Relaxed structures: In2Ga2PSb3

The amount of S in In2Ga2PSb3 was varied, by putting it in place of one Sb atom (next to 4 Ga) in cells of 32 and 16 atoms. In each cell the atoms and the lattice relaxed.

In2Ga2PSb3 (R3m), relaxed in PBEsol (VASP):
{"group": "R3m", "cell": {"a": 4.349, "c": 42.742}, "sites": [["Ga", "3a", 0, 0, 0.003], ["Ga", "3a", 0, 0, 0.2539], ["In", "3a", 0, 0, 0.5012], ["In", "3a", 0, 0, 0.7425], ["P", "3a", 0, 0, 0.0582], ["Sb", "3a", 0, 0, 0.3158], ["Sb", "3a", 0, 0, 0.5669], ["Sb", "3a", 0, 0, 0.8085]]}

S substituting for Sb (next to 4 Ga) in In2Ga2PSb3 (R3m), 8.33% S, relaxed in PBEsol (VASP):
{"group": "R3m", "cell": {"a": 8.689, "c": 42.373}, "sites": [["Ga", "3a", 0, 0, 0.0029], ["Ga", "3a", 0, 0, 0.2584], ["Ga", "9b", 0.0089, 0.5044, 0.0015], ["Ga", "9b", 0.1668, 0.3336, 0.587], ["In", "3a", 0, 0, 0.5009], ["In", "3a", 0, 0, 0.7407], ["In", "9b", 0.0002, 0.5001, 0.7424], ["In", "9b", 0.1673, 0.3345, 0.835], ["P", "3a", 0, 0, 0.0583], ["P", "9b", 0.0043, 0.5021, 0.0572], ["S", "3a", 0, 0, 0.3163], ["Sb", "3a", 0, 0, 0.5669], ["Sb", "3a", 0, 0, 0.8086], ["Sb", "9b", 0.0005, 0.5003, 0.8086], ["Sb", "9b", 0.1671, 0.3342, 0.649], ["Sb", "9b", 0.1686, 0.3371, 0.9015]]}

S substituting for Sb (next to 4 Ga) in In2Ga2PSb3 (R3m), 16.7% S, relaxed in PBEsol (VASP):
16
Lattice="4.3518 0 0 -2.1759 -3.7687 0 -2.1759 1.2562 -27.6257" pbc="T T T"
Sb -2.176 -1.256 -26.924
Ga -2.176 -1.256 -24.278
Sb 0 0 -23.409
In 0 0 -20.6
Sb 0 -2.512 -19.493
In 0 -2.512 -16.672
P -2.176 -1.256 -15.94
Ga 2.176 -1.256 -13.561
S 0 0 -13.139
Ga 0 0 -10.807
Sb 0 -2.512 -10.01
In 0 -2.512 -7.196
Sb 2.176 -1.256 -6.097
In 2.176 -1.256 -3.272
P 0 0 -2.534
Ga 0 0 -0.168
